MgHgS2 (C2/m)

This crystal was derived from MgHgSe2 (C2/m) by replacing Se by S.

Structure relaxed by PBEsol in the program VASP. Also run on that structure: the hybrid HSE06@PBE (GPAW).

Computing times, on virtual CPUs of a shared Intel Xeon server
Method | k-points | One run
PBEsol (VASP) | 9×9×5 | not given
r2SCAN (GPAW) | 9×9×5 | 4.4 min on 6 CPUs
r2SCAN0 (VASP) | 5×5×3 | not given
HSE06@PBE (GPAW) | 5×5×3 | 2.4 min on 2 CPUs
One run is the wall time to compute the 4-atom cell from scratch, at fixed geometry with those k-points, plus any analysis of its bands, orbitals and charges, which differs between methods.

Spin-orbit coupling is left out of the properties listed below, though the crystal holds Hg. The formation energy's elemental references include the S8 molecule. For the thermal conductivity, force constants were fitted to randomly displaced supercells, with k-meshes of their own, for the phonons' Boltzmann equation with three-phonon, four-phonon and isotope scattering. The crystal is perfect, ordered and at its 0 K volume, and conduction and scattering by electrons are left out. With PBEsol, half of about 90 measured crystals came within a fifth and nine in ten within a factor of 1.7, not counting the softest and most anharmonic, for which no value is given. Heat that tunnels between modes is added, by Wigner's formula. A random alloy can conduct several times less than an ordered one, and tens of times less if its masses differ widely.

data_MgHgS2
_symmetry_space_group_name_H-M 'C2/m'
_symmetry_Int_Tables_number 12
_cell_length_a 6.954
_cell_length_b 3.767
_cell_length_c 6.6
_cell_angle_alpha 90
_cell_angle_beta 91.04
_cell_angle_gamma 90
loop_
_atom_site_label
_atom_site_fract_x
_atom_site_fract_y
_atom_site_fract_z
Mg1 0 0 0
S1 0.6702 0 0.198
Hg1 0 0.5 0.5

Property | Method and value
Band gap (eV) | PBEsol gives 1.47, HSE06@PBE gives 2.64
Formation energy (eV/atom) | PBEsol gives −0.759
Volume per atom (Å³) | PBEsol gives 21.61
Mean lattice thermal conductivity at 300 K (W/(m K)) | PBEsol gives 3.36

In PBEsol the gap is indirect; the valence edge is mainly S p; the conduction edge is mainly Hg s and S p. r2SCAN0 typically makes a semiconductor's gap 0.7 eV too wide. The hybrid r2SCAN0 in the program VASP disagrees on the band gap, giving 3.51 eV. Local-orbital LDA in the program SIESTA has no result, as it relaxes the parent to another structure. The hybrid HSE06 in the program VASP has no result, as it relaxes the parent to another structure.

At 0 K, PBEsol finds no imaginary vibration at the zone centre, though PBEsol in the program GPAW finds a vibration that is very soft or unstable.